Relaxed structures: MoCoNiSi3

Biaxial strain was applied to MoCoNiSi3 in the (0001) plane. Positive strain is tensile. Indices refer to the conventional cell of the ordered crystal (R3m). The atoms and the rest of the lattice relaxed, so that the only stress is the imposed one.

MoCoNiSi3 (R3m), relaxed in PBEsol (GPAW):
{"group": "R3m", "cell": {"a": 3.778, "c": 19.533}, "sites": [["Co", "3a", 0, 0, 0.5033], ["Mo", "3a", 0, 0, 0.3782], ["Ni", "3a", 0, 0, 0.9958], ["Si", "3a", 0, 0, 0.125], ["Si", "3a", 0, 0, 0.6223], ["Si", "3a", 0, 0, 0.8754]]}

MoCoNiSi3 (R3m), -0.8% biaxial strain in the (0001) plane, relaxed in PBEsol (GPAW):
{"group": "R3m", "cell": {"a": 3.748, "c": 19.675}, "sites": [["Co", "3a", 0, 0, 0.4963], ["Mo", "3a", 0, 0, 0.6214], ["Ni", "3a", 0, 0, 0.0048], ["Si", "3a", 0, 0, 0.124], ["Si", "3a", 0, 0, 0.3782], ["Si", "3a", 0, 0, 0.8753]]}

MoCoNiSi3 (R3m), +0.8% biaxial strain in the (0001) plane, relaxed in PBEsol (GPAW):
{"group": "R3m", "cell": {"a": 3.808, "c": 19.389}, "sites": [["Co", "3a", 0, 0, 0.4971], ["Mo", "3a", 0, 0, 0.6223], ["Ni", "3a", 0, 0, 0.0036], ["Si", "3a", 0, 0, 0.1252], ["Si", "3a", 0, 0, 0.3773], ["Si", "3a", 0, 0, 0.8746]]}

MoCoNiSi3 (R3m), +1.6% biaxial strain in the (0001) plane, relaxed in PBEsol (GPAW):
{"group": "R3m", "cell": {"a": 3.839, "c": 19.254}, "sites": [["Co", "3a", 0, 0, 0.5026], ["Mo", "3a", 0, 0, 0.3773], ["Ni", "3a", 0, 0, 0.997], ["Si", "3a", 0, 0, 0.1258], ["Si", "3a", 0, 0, 0.6232], ["Si", "3a", 0, 0, 0.8742]]}

MoCoNiSi3 (R3m), +1.6% biaxial strain in the (0001) plane, other dimensions held, relaxed in PBEsol (GPAW):
{"group": "R3m", "cell": {"a": 3.839, "c": 19.528}, "sites": [["Co", "3a", 0, 0, 0.5028], ["Mo", "3a", 0, 0, 0.3777], ["Ni", "3a", 0, 0, 0.9967], ["Si", "3a", 0, 0, 0.1251], ["Si", "3a", 0, 0, 0.623], ["Si", "3a", 0, 0, 0.8747]]}
